Relaxed structures: C5H4N2O3Se2

Hydrostatic pressure was applied to C5H4N2O3Se2. The atoms and the lattice relaxed at each pressure.

C5H4N2O3Se2 (P-1), relaxed in rVV10 (our DFT code):
{"group": "P-1", "cell": {"a": 5.971, "b": 7.5, "c": 9.198, "alpha": 103.25, "beta": 99.58, "gamma": 105.04}, "sites": [["C", "2i", 0.0082, 0.2685, 0.6391], ["C", "2i", 0.0098, 0.542, 0.2727], ["C", "2i", 0.1093, 0.6466, 0.7443], ["C", "2i", 0.2444, 0.3391, 0.0809], ["C", "2i", 0.3199, 0.7311, 0.6846], ["H", "2i", 0.1743, 0.1299, 0.4957], ["H", "2i", 0.2869, 0.3884, 0.5521], ["H", "2i", 0.3946, 0.0102, 0.8324], ["H", "2i", 0.4287, 0.0159, 0.3], ["N", "2i", 0.1738, 0.2622, 0.5591], ["N", "2i", 0.4311, 0.9237, 0.7425], ["O", "2i", 0.1438, 0.8831, 0.357], ["O", "2i", 0.3665, 0.2859, 0.9967], ["O", "2i", 0.3915, 0.633, 0.5843], ["Se", "2i", 0.0111, 0.1607, 0.148], ["Se", "2i", 0.2689, 0.6042, 0.1754]]}

C5H4N2O3Se2 (P-1), relaxed in r2SCAN+rVV10 (our DFT code):
{"group": "P-1", "cell": {"a": 5.864, "b": 7.443, "c": 9.23, "alpha": 103.09, "beta": 100.35, "gamma": 104.53}, "sites": [["C", "2i", 0.0058, 0.2685, 0.6366], ["C", "2i", 0.0101, 0.542, 0.2734], ["C", "2i", 0.1104, 0.6468, 0.7453], ["C", "2i", 0.2415, 0.3406, 0.0823], ["C", "2i", 0.3203, 0.7314, 0.6848], ["H", "2i", 0.1694, 0.132, 0.4921], ["H", "2i", 0.2817, 0.3902, 0.5496], ["H", "2i", 0.3934, 0.0103, 0.8292], ["H", "2i", 0.4306, 0.0168, 0.3016], ["N", "2i", 0.1677, 0.2636, 0.5544], ["N", "2i", 0.4293, 0.9236, 0.7407], ["O", "2i", 0.1438, 0.8819, 0.3583], ["O", "2i", 0.3641, 0.2886, 0.9992], ["O", "2i", 0.3919, 0.6334, 0.5862], ["Se", "2i", 0.0056, 0.1632, 0.144], ["Se", "2i", 0.267, 0.603, 0.1775]]}

C5H4N2O3Se2 (P-1), at 1.5 GPa, relaxed in HSE06+D3 (VASP):
{"group": "P-1", "cell": {"a": 5.85, "b": 7.361, "c": 8.993, "alpha": 102.79, "beta": 100.58, "gamma": 104.65}, "sites": [["C", "2i", 0.0079, 0.2676, 0.638], ["C", "2i", 0.0092, 0.5416, 0.2714], ["C", "2i", 0.1119, 0.648, 0.7477], ["C", "2i", 0.2393, 0.3397, 0.08], ["C", "2i", 0.3229, 0.7342, 0.6872], ["H", "2i", 0.1764, 0.1303, 0.4947], ["H", "2i", 0.2892, 0.3903, 0.554], ["H", "2i", 0.3897, 0.0157, 0.8304], ["H", "2i", 0.4309, 0.0114, 0.3009], ["N", "2i", 0.1742, 0.2625, 0.5585], ["N", "2i", 0.4295, 0.9276, 0.7426], ["O", "2i", 0.1469, 0.8836, 0.3591], ["O", "2i", 0.3623, 0.2865, 0.9948], ["O", "2i", 0.3967, 0.6345, 0.5885], ["Se", "2i", 0.0042, 0.1619, 0.1413], ["Se", "2i", 0.2677, 0.6025, 0.1759]]}

C5H4N2O3Se2 (P-1), at 1.5 GPa, relaxed in rVV10 (our DFT code):
{"group": "P-1", "cell": {"a": 5.844, "b": 7.337, "c": 8.924, "alpha": 101.64, "beta": 101.72, "gamma": 103.86}, "sites": [["C", "2i", 0.0089, 0.542, 0.2717], ["C", "2i", 0.0089, 0.2677, 0.6388], ["C", "2i", 0.1123, 0.6484, 0.7464], ["C", "2i", 0.2421, 0.3382, 0.0765], ["C", "2i", 0.3229, 0.7345, 0.6857], ["H", "2i", 0.1787, 0.1274, 0.4961], ["H", "2i", 0.2937, 0.3886, 0.5543], ["H", "2i", 0.3909, 0.0171, 0.8299], ["H", "2i", 0.4304, 0.0097, 0.3036], ["N", "2i", 0.1784, 0.261, 0.5604], ["N", "2i", 0.4294, 0.9292, 0.7405], ["O", "2i", 0.1478, 0.8852, 0.36], ["O", "2i", 0.3634, 0.2847, 0.9895], ["O", "2i", 0.3989, 0.6355, 0.5866], ["Se", "2i", 0.0092, 0.1577, 0.1446], ["Se", "2i", 0.2719, 0.605, 0.1754]]}

C5H4N2O3Se2 (P-1), at 1.5 GPa, relaxed in r2SCAN+D3(BJ) (our DFT code):
{"group": "P-1", "cell": {"a": 5.81, "b": 7.332, "c": 8.893, "alpha": 102.04, "beta": 101.9, "gamma": 104.24}, "sites": [["C", "2i", 0.0075, 0.2677, 0.6375], ["C", "2i", 0.0086, 0.5417, 0.2717], ["C", "2i", 0.1143, 0.6486, 0.7479], ["C", "2i", 0.239, 0.3393, 0.0785], ["C", "2i", 0.325, 0.7347, 0.6871], ["H", "2i", 0.1749, 0.1301, 0.4937], ["H", "2i", 0.2892, 0.3906, 0.5528], ["H", "2i", 0.3929, 0.0172, 0.8303], ["H", "2i", 0.4281, 0.0105, 0.3015], ["N", "2i", 0.1737, 0.2628, 0.5573], ["N", "2i", 0.4318, 0.929, 0.742], ["O", "2i", 0.1467, 0.8842, 0.3601], ["O", "2i", 0.3611, 0.287, 0.993], ["O", "2i", 0.3994, 0.6359, 0.5885], ["Se", "2i", 0.0023, 0.1604, 0.1411], ["Se", "2i", 0.2694, 0.6032, 0.1772]]}

C5H4N2O3Se2 (P-1), at 1.5 GPa, relaxed in r2SCAN+rVV10 (our DFT code):
{"group": "P-1", "cell": {"a": 5.793, "b": 7.324, "c": 8.859, "alpha": 101.9, "beta": 102.28, "gamma": 104.09}, "sites": [["C", "2i", 0.0076, 0.2678, 0.6375], ["C", "2i", 0.0083, 0.5416, 0.2715], ["C", "2i", 0.1148, 0.6488, 0.7483], ["C", "2i", 0.2388, 0.3393, 0.0777], ["C", "2i", 0.3252, 0.7349, 0.6871], ["H", "2i", 0.1744, 0.1296, 0.4931], ["H", "2i", 0.289, 0.3905, 0.5522], ["H", "2i", 0.393, 0.0179, 0.8303], ["H", "2i", 0.4281, 0.0102, 0.3019], ["N", "2i", 0.1733, 0.2626, 0.5567], ["N", "2i", 0.4318, 0.9294, 0.7419], ["O", "2i", 0.1467, 0.8842, 0.3597], ["O", "2i", 0.3608, 0.287, 0.9919], ["O", "2i", 0.3997, 0.636, 0.5883], ["Se", "2i", 0.002, 0.1601, 0.1405], ["Se", "2i", 0.2696, 0.6033, 0.1772]]}

C5H4N2O3Se2 (P-1), at 3 GPa, relaxed in HSE06+D3 (VASP):
{"group": "P-1", "cell": {"a": 5.768, "b": 7.26, "c": 8.761, "alpha": 101.9, "beta": 102.07, "gamma": 104.16}, "sites": [["C", "2i", 0.0083, 0.5417, 0.2701], ["C", "2i", 0.0085, 0.2667, 0.6382], ["C", "2i", 0.1145, 0.6493, 0.7496], ["C", "2i", 0.2377, 0.3385, 0.0766], ["C", "2i", 0.3255, 0.7367, 0.688], ["H", "2i", 0.178, 0.1281, 0.4938], ["H", "2i", 0.2924, 0.3906, 0.5543], ["H", "2i", 0.3895, 0.0208, 0.8307], ["H", "2i", 0.4298, 0.0065, 0.3022], ["N", "2i", 0.1761, 0.2615, 0.5585], ["N", "2i", 0.43, 0.9317, 0.7422], ["O", "2i", 0.1485, 0.8859, 0.3596], ["O", "2i", 0.361, 0.285, 0.9897], ["O", "2i", 0.401, 0.6364, 0.589], ["Se", "2i", 0.0017, 0.1595, 0.1386], ["Se", "2i", 0.2696, 0.6029, 0.1748]]}

C5H4N2O3Se2 (P-1), at 3 GPa, relaxed in rVV10 (our DFT code):
{"group": "P-1", "cell": {"a": 5.783, "b": 7.276, "c": 8.719, "alpha": 101.19, "beta": 102.95, "gamma": 103.72}, "sites": [["C", "2i", 0.0076, 0.5418, 0.2703], ["C", "2i", 0.01, 0.2674, 0.6394], ["C", "2i", 0.115, 0.6496, 0.7483], ["C", "2i", 0.2411, 0.3375, 0.0745], ["C", "2i", 0.3258, 0.7369, 0.687], ["H", "2i", 0.1806, 0.1261, 0.4957], ["H", "2i", 0.2966, 0.3893, 0.5547], ["H", "2i", 0.3923, 0.022, 0.8318], ["H", "2i", 0.4283, 0.005, 0.3036], ["N", "2i", 0.1805, 0.2607, 0.5607], ["N", "2i", 0.4313, 0.9332, 0.7414], ["O", "2i", 0.1487, 0.8869, 0.3603], ["O", "2i", 0.3631, 0.2836, 0.9865], ["O", "2i", 0.4032, 0.6374, 0.5873], ["Se", "2i", 0.0075, 0.1559, 0.1429], ["Se", "2i", 0.2729, 0.6052, 0.1747]]}

C5H4N2O3Se2 (P-1), at 3 GPa, relaxed in r2SCAN+D3(BJ) (our DFT code):
{"group": "P-1", "cell": {"a": 5.734, "b": 7.241, "c": 8.697, "alpha": 101.35, "beta": 103.14, "gamma": 103.8}, "sites": [["C", "2i", 0.0077, 0.5415, 0.2703], ["C", "2i", 0.0085, 0.2671, 0.6381], ["C", "2i", 0.1162, 0.6501, 0.7496], ["C", "2i", 0.2383, 0.3381, 0.0759], ["C", "2i", 0.3274, 0.7373, 0.6881], ["H", "2i", 0.1776, 0.1279, 0.4938], ["H", "2i", 0.2932, 0.3906, 0.5538], ["H", "2i", 0.3928, 0.022, 0.8314], ["H", "2i", 0.4276, 0.0055, 0.3023], ["N", "2i", 0.177, 0.2618, 0.5584], ["N", "2i", 0.432, 0.9332, 0.742], ["O", "2i", 0.1491, 0.8861, 0.3611], ["O", "2i", 0.3608, 0.2854, 0.9889], ["O", "2i", 0.4034, 0.6378, 0.589], ["Se", "2i", 0.0012, 0.1579, 0.1391], ["Se", "2i", 0.2711, 0.6034, 0.1766]]}

C5H4N2O3Se2 (P-1), at 3 GPa, relaxed in r2SCAN+rVV10 (our DFT code):
{"group": "P-1", "cell": {"a": 5.728, "b": 7.234, "c": 8.669, "alpha": 101.14, "beta": 103.4, "gamma": 103.68}, "sites": [["C", "2i", 0.0074, 0.5419, 0.2701], ["C", "2i", 0.0085, 0.267, 0.638], ["C", "2i", 0.1171, 0.6496, 0.75], ["C", "2i", 0.2384, 0.3387, 0.0755], ["C", "2i", 0.3275, 0.7369, 0.6879], ["H", "2i", 0.177, 0.1277, 0.4931], ["H", "2i", 0.2925, 0.3908, 0.553], ["H", "2i", 0.392, 0.022, 0.8307], ["H", "2i", 0.4278, 0.0059, 0.3032], ["N", "2i", 0.176, 0.2618, 0.5575], ["N", "2i", 0.4318, 0.9329, 0.7416], ["O", "2i", 0.1483, 0.8863, 0.3605], ["O", "2i", 0.3606, 0.2861, 0.9882], ["O", "2i", 0.4044, 0.6378, 0.589], ["Se", "2i", 0.0009, 0.1581, 0.1389], ["Se", "2i", 0.271, 0.6038, 0.1762]]}

C5H4N2O3Se2 (P-1), at 6 GPa, relaxed in HSE06+D3 (VASP):
{"group": "P-1", "cell": {"a": 5.646, "b": 7.137, "c": 8.488, "alpha": 101.02, "beta": 104.0, "gamma": 103.64}, "sites": [["C", "2i", 0.0075, 0.5418, 0.2689], ["C", "2i", 0.0092, 0.2657, 0.6383], ["C", "2i", 0.1181, 0.6509, 0.752], ["C", "2i", 0.2367, 0.3375, 0.0731], ["C", "2i", 0.3298, 0.7403, 0.6895], ["H", "2i", 0.1801, 0.1256, 0.4917], ["H", "2i", 0.2959, 0.3916, 0.5538], ["H", "2i", 0.3907, 0.0277, 0.8326], ["H", "2i", 0.4266, 0.9995, 0.3027], ["N", "2i", 0.1781, 0.2607, 0.5576], ["N", "2i", 0.4326, 0.9376, 0.7432], ["O", "2i", 0.1507, 0.8892, 0.3605], ["O", "2i", 0.3607, 0.2834, 0.9841], ["O", "2i", 0.4073, 0.6394, 0.5894], ["Se", "2i", 0.0013, 0.8436, 0.8647], ["Se", "2i", 0.2732, 0.6039, 0.1747]]}

C5H4N2O3Se2 (P-1), at 6 GPa, relaxed in r2SCAN+rVV10 (our DFT code):
{"group": "P-1", "cell": {"a": 5.619, "b": 7.123, "c": 8.439, "alpha": 100.47, "beta": 105.02, "gamma": 103.19}, "sites": [["C", "2i", 0.0066, 0.5416, 0.2691], ["C", "2i", 0.0091, 0.2662, 0.6381], ["C", "2i", 0.1207, 0.6515, 0.7524], ["C", "2i", 0.2369, 0.3371, 0.072], ["C", "2i", 0.331, 0.7406, 0.6892], ["H", "2i", 0.179, 0.1251, 0.4913], ["H", "2i", 0.2953, 0.3915, 0.5522], ["H", "2i", 0.3924, 0.0289, 0.8322], ["H", "2i", 0.4258, 0.999, 0.3038], ["N", "2i", 0.1777, 0.2608, 0.5566], ["N", "2i", 0.4336, 0.9386, 0.7424], ["O", "2i", 0.1505, 0.8888, 0.3612], ["O", "2i", 0.3599, 0.2838, 0.9828], ["O", "2i", 0.4096, 0.6408, 0.5892], ["Se", "2i", 0.0022, 0.8451, 0.8646], ["Se", "2i", 0.2746, 0.604, 0.1764]]}
